Relaxed structures: SiSSe

In SiSSe, every Si atom was replaced by Ge or Sn. Each began in the structure of SiSSe, and the atoms and the lattice relaxed within its symmetry.

SiSSe (Ima2), relaxed in r2SCAN+D3(BJ) (our DFT code):
{"group": "Ima2", "cell": {"a": 5.662, "b": 9.834, "c": 5.697}, "sites": [["S", "4b", 0.25, 0.111, 0.2074], ["Se", "4b", 0.25, 0.6271, 0.2796], ["Si", "4a", 0, 0, 0.0012]]}

SiSSe (Ima2), relaxed in rVV10 (our DFT code):
{"group": "Ima2", "cell": {"a": 5.747, "b": 9.721, "c": 5.693}, "sites": [["S", "4b", 0.25, 0.6128, 0.2884], ["Se", "4b", 0.25, 0.1298, 0.2253], ["Si", "4a", 0, 0, 0.9981]]}

SiSSe (Ima2), relaxed in optB88-vdW (VASP):
{"group": "Ima2", "cell": {"a": 5.743, "b": 9.748, "c": 5.697}, "sites": [["S", "4b", 0.25, 0.6121, 0.2894], ["Se", "4b", 0.25, 0.1289, 0.2242], ["Si", "4a", 0, 0, 0.9981]]}

SiSSe (Ima2), relaxed in r2SCAN+rVV10 (VASP):
{"group": "Ima2", "cell": {"a": 5.668, "b": 9.718, "c": 5.737}, "sites": [["S", "4b", 0.25, 0.1119, 0.2069], ["Se", "4b", 0.25, 0.628, 0.2798], ["Si", "4a", 0, 0, 0.0015]]}

SiSSe (Ima2), relaxed in PBEsol+D3 (SIESTA):
{"group": "Ima2", "cell": {"a": 5.689, "b": 9.246, "c": 5.627}, "sites": [["S", "4b", 0.25, 0.6179, 0.2814], ["Se", "4b", 0.25, 0.1322, 0.2338], ["Si", "4a", 0, 0, 0.9966]]}

GeSSe (Ima2), relaxed in r2SCAN+D3(BJ) (our DFT code):
{"group": "Ima2", "cell": {"a": 5.985, "b": 9.168, "c": 6.079}, "sites": [["Ge", "4a", 0, 0, 0.001], ["S", "4b", 0.25, 0.1197, 0.2063], ["Se", "4b", 0.25, 0.6352, 0.2809]]}

GeSSe (Ima2), relaxed in rVV10 (our DFT code):
{"group": "Ima2", "cell": {"a": 6.089, "b": 9.223, "c": 5.944}, "sites": [["Ge", "4a", 0, 0, 0.9982], ["S", "4b", 0.25, 0.6216, 0.2835], ["Se", "4b", 0.25, 0.1373, 0.2301]]}

GeSSe (Ima2), relaxed in optB88-vdW (VASP):
{"group": "Ima2", "cell": {"a": 6.058, "b": 9.254, "c": 5.96}, "sites": [["Ge", "4a", 0, 0, 0.9984], ["S", "4b", 0.25, 0.6204, 0.2856], ["Se", "4b", 0.25, 0.1363, 0.2278]]}

GeSSe (Ima2), relaxed in r2SCAN+rVV10 (VASP):
{"group": "Ima2", "cell": {"a": 5.998, "b": 9.058, "c": 6.109}, "sites": [["Ge", "4a", 0, 0, 0.0012], ["S", "4b", 0.25, 0.1213, 0.2066], ["Se", "4b", 0.25, 0.6362, 0.2804]]}

GeSSe (Ima2), relaxed in PBEsol+D3 (SIESTA):
{"group": "Ima2", "cell": {"a": 5.997, "b": 8.963, "c": 5.784}, "sites": [["Ge", "4a", 0, 0, 0.9964], ["S", "4b", 0.25, 0.6253, 0.2752], ["Se", "4b", 0.25, 0.1379, 0.2402]]}

SnSSe (Ima2), unstable to distortion according to a learned potential, relaxed in r2SCAN+D3(BJ) (our DFT code):
{"group": "Ima2", "cell": {"a": 6.542, "b": 9.092, "c": 6.303}, "sites": [["S", "4b", 0.25, 0.6291, 0.2833], ["Se", "4b", 0.25, 0.1413, 0.2304], ["Sn", "4a", 0, 0, 0.9981]]}

SnSSe (Ima2), unstable to distortion according to a learned potential, relaxed in rVV10 (our DFT code):
{"group": "Ima2", "cell": {"a": 6.641, "b": 9.279, "c": 6.066}, "sites": [["S", "4b", 0.25, 0.6299, 0.2696], ["Se", "4b", 0.25, 0.1425, 0.245], ["Sn", "4a", 0, 0, 0.9972]]}

SnSSe (Ima2), unstable to distortion according to a learned potential, relaxed in optB88-vdW (VASP):
{"group": "Ima2", "cell": {"a": 6.611, "b": 9.289, "c": 6.103}, "sites": [["S", "4b", 0.25, 0.6288, 0.2726], ["Se", "4b", 0.25, 0.1417, 0.2417], ["Sn", "4a", 0, 0, 0.9976]]}

SnSSe (Ima2), unstable to distortion according to a learned potential, relaxed in r2SCAN+rVV10 (VASP):
{"group": "Ima2", "cell": {"a": 6.54, "b": 8.967, "c": 6.336}, "sites": [["S", "4b", 0.25, 0.1309, 0.2166], ["Se", "4b", 0.25, 0.6425, 0.2695], ["Sn", "4a", 0, 0, 0.0021]]}

SnSSe (Ima2), unstable to distortion according to a learned potential, relaxed in PBEsol+D3 (SIESTA) (doubtful: it relaxed to a cell whose proportions differ from the given one's by over 8%):
{"group": "Ima2", "cell": {"a": 6.526, "b": 9.147, "c": 5.799}, "sites": [["S", "4b", 0.25, 0.6324, 0.2578], ["Se", "4b", 0.25, 0.1405, 0.259], ["Sn", "4a", 0, 0, 0.995]]}

GeSSe (Ima2), held on the lattice of SiSSe, relaxed in r2SCAN+D3(BJ) (our DFT code):
{"group": "Ima2", "cell": {"a": 5.662, "b": 9.831, "c": 5.698}, "sites": [["Ge", "4a", 0, 0, 0.0007], ["S", "4b", 0.25, 0.1187, 0.2197], ["Se", "4b", 0.25, 0.634, 0.2677]]}

GeSSe (Ima2), held on the lattice of SiSSe, relaxed in rVV10 (our DFT code):
{"group": "Ima2", "cell": {"a": 5.747, "b": 9.721, "c": 5.693}, "sites": [["Ge", "4a", 0, 0, 0.9984], ["S", "4b", 0.25, 0.6224, 0.2737], ["Se", "4b", 0.25, 0.1382, 0.2397]]}

GeSSe (Ima2), held on the lattice of SiSSe, relaxed in optB88-vdW (VASP):
{"group": "Ima2", "cell": {"a": 5.743, "b": 9.756, "c": 5.694}, "sites": [["Ge", "4a", 0, 0, 0.9987], ["S", "4b", 0.25, 0.6209, 0.2756], ["Se", "4b", 0.25, 0.1368, 0.2375]]}

GeSSe (Ima2), held on the lattice of SiSSe, relaxed in r2SCAN+rVV10 (VASP):
{"group": "Ima2", "cell": {"a": 5.668, "b": 9.731, "c": 5.729}, "sites": [["Ge", "4a", 0, 0, 0.0009], ["S", "4b", 0.25, 0.1201, 0.2202], ["Se", "4b", 0.25, 0.635, 0.267]]}

GeSSe (Ima2), held on the lattice of SiSSe, relaxed in HSE06+D3 (VASP):
{"group": "Ima2", "cell": {"a": 5.681, "b": 10.489, "c": 5.724}, "sites": [["Ge", "4a", 0, 0, 0.9996], ["S", "4b", 0.25, 0.1111, 0.214], ["Se", "4b", 0.25, 0.6279, 0.2746]]}

GeSSe (Ima2), held on the lattice of SiSSe, relaxed in PBEsol+D3 (SIESTA):
{"group": "Ima2", "cell": {"a": 5.689, "b": 9.245, "c": 5.627}, "sites": [["Ge", "4a", 0, 0, 0.9962], ["S", "4b", 0.25, 0.6279, 0.2673], ["Se", "4b", 0.25, 0.1405, 0.2483]]}
